Relaxed structures: FeTe

In FeTe, every Fe atom was replaced by Cr or Co. Each began in the structure of FeTe, and the atoms and the lattice relaxed within its symmetry.

CrTe (P63/mmc), spin-polarized, not the ground state, relaxed in PBE (GPAW):
{"group": "P6_3/mmc", "cell": {"a": 4.109, "c": 6.026}, "sites": [["Cr", "2a", 0, 0, 0], ["Te", "2d", "1/3", "2/3", 0.75]]}

CrTe (P63/mmc), spin-polarized, not the ground state, relaxed in r2SCAN (our DFT code):
{"group": "P6_3/mmc", "cell": {"a": 4.115, "c": 6.275}, "sites": [["Cr", "2a", 0, 0, 0], ["Te", "2d", "1/3", "2/3", 0.75]]}

CoTe (P63/mmc), relaxed in PBE (GPAW):
{"group": "P6_3/mmc", "cell": {"a": 3.904, "c": 5.289}, "sites": [["Co", "2a", 0, 0, 0], ["Te", "2d", "1/3", "2/3", 0.75]]}
